Crystal record: Gd2CoGe2 (C2/m)

The starting structure is that of Er2CoGe2 (C2/m), with Er replaced by Gd.

Method
VASP relaxed the atoms and the lattice in PBE+U, with PBE PAW potentials (Co, Ge_d, Gd), a 520 eV cutoff, Gaussian smearing of 0.1 eV, U = 6 eV on Gd f and 7×7×3 k-points along the computed cell's own vectors. The spins are collinear and spin–orbit coupling is left out, so no moment has an orbital part. An atom's moment is the part within a sphere round it, so the atoms' moments needn't add up to the cell's. In a test, such moments on V to Ni lay typically 0.2 to 0.4 μB from measured ordered moments. In a test, a search of spin orders like the one below ended with antiparallel spins for three in four known antiferromagnets, and with parallel ones for seven in eight ferromagnets.

Computing times, on virtual CPUs of a shared Intel Xeon server
Method | k-points | Work | Runs | Total CPU time
PBE+U (VASP) | 7×7×3 | 1 cell of 10 atoms, relaxed | 13 | 130 h
A total includes any relaxation, mostly from another method's geometry, and further runs for band edges, spin states, other properties or references, whose cells and meshes can differ.

The PBE+U formation energy is against the pure elements, each relaxed by the same method, and has no fitted corrections. In a test on known compounds, such values lay typically 0.05 eV per atom from measured enthalpies, and over 0.18 in one case of ten. It doesn't show whether the crystal is stable against other compounds.

Structure
The crystal is monoclinic, C2/m (No. 12), with a = 10.753 Å, b = 4.237 Å, c = 10.321 Å, β = 119.2°. These and the sites are of the conventional cell, and the computed one has 10 atoms.

Element | Site | Position | Spin moment in PBE+U (μB)
Co | 4i | 0.2743, 0, 0.6241 | −0.59
Ge | 4i | 0.4945, 0, 0.1312 | −0.05
Ge | 4i | 0.3440, 0, 0.4310 | −0.02
Gd | 4i | 0.1851, 0, 0.1028 | 7.05
Gd | 4i | 0.0008, 0, 0.3299 | 6.94

Results
Property | Method and value
Net spin moment of the 10-atom cell | PBE+U gives 28.71 μB
Formation energy | PBE+U gives −0.703 eV/atom
Volume | PBE+U gives 20.53 Å³ per atom

In PBE+U the state given has antiparallel spins that don't cancel, and no gap or one of under 0.1 eV. Its spins started with sizes of 2.5 μB on Co and 7 μB on Gd. The crystal was first relaxed from a start with the spin of Gd opposed to those of the 3d metals, and two other patterns of signs were then tried at that geometry. The first state is the one given. The nearest other had parallel spins, with a net moment of 30.23 μB for this cell, and lay 5 meV per atom of Co or Gd above it. So small a difference leaves the true order open. The relaxation kept the symmetry of the atoms and their starting spins. Any distortions of under 0.02 Å were then averaged out.